Crystal record: Ca4Cd2SbAsBi2 (Cm)

Ca4Cd2SbAsBi2 was derived from Sr2ZnAsBi (Cmc21) by replacing 50% of the As by Sb in an ordered pattern, then replacing Sr by Ca, then replacing Zn by Cd.

The geometry is from r2SCAN (our DFT code, 500 eV cutoff) under symmetry constraints. Single-point runs followed with G0W0@r2SCAN (VASP) and r2SCAN+SOC (our DFT code). Values from PBEsol (our DFT code) follow a separate relaxation.

Computing times, on virtual CPUs of a shared AMD EPYC server
Method | k-points | One run
r2SCAN (our DFT code) | 8×5×8 | 3.2 min on 2 CPUs
PBEsol (our DFT code) | 8×5×8 | 4 min on 1 CPU
SCAN+rVV10 (VASP) | 8×5×8 | not given
r2SCAN+SOC (our DFT code) | 8×5×8 | 4 min on 6 CPUs
RS-DDH (our DFT code) | 4×3×4 | 90 s on 2 CPUs
HSE06 (VASP) | 4×3×4 | not given
G0W0@r2SCAN (VASP) | 3×2×3 | not given
evGW0@r2SCAN (VASP) | 2×1×2 | not given
One run is the wall time to compute the 10-atom cell from scratch, at fixed geometry with those k-points, plus any analysis of its bands, orbitals and charges, which differs between methods. One run of RS-DDH (our DFT code) leaves out the run for its permittivity.

The G0W0@r2SCAN gap is rough, as its basis and k-mesh aren't fully converged.

Monoclinic, Cm (No. 8), with a = 17.703 Å, b = 4.582 Å, c = 7.218 Å, β = 90.3°
Cd 2a (0.5961, 0, 0.344), 2a (0.4017, 0, 0.862)
Sb 2a (0.5638, 0, 0.737)
As 2a (0.4382, 0, 0.234)
Ca 2a (0.9764, 0, 0.511), 2a (0.0187, 0, 0.023), 2a (0.8116, 0, 0.215), 2a (0.1921, 0, 0.719)
Bi 2a (0.8200, 0, 0.724), 2a (0.1813, 0, 0.221)

Property | Method and value
Band gap (eV) | r2SCAN gives 0.64, G0W0@r2SCAN gives 0.98, PBEsol gives 0.12, r2SCAN+SOC gives 0.20
Formation energy (eV/atom) | r2SCAN gives −0.917, PBEsol gives −0.779
Volume per atom (Å³) | r2SCAN gives 29.28, PBEsol gives 28.17
Harmonic-mean electron mass (m_e) | r2SCAN gives 0.323
Harmonic-mean hole mass (m_e) | r2SCAN gives 0.14
Highest TO phonon at Γ (cm⁻¹) | r2SCAN gives 233, PBEsol gives 234

The self-consistent evGW0@r2SCAN in the program VASP gives a band gap of 0.93 eV. SCAN+rVV10 in the program VASP disagrees on the harmonic-mean electron mass, giving 0.057 m_e.

At 0 K, r2SCAN finds no imaginary vibration at the zone centre.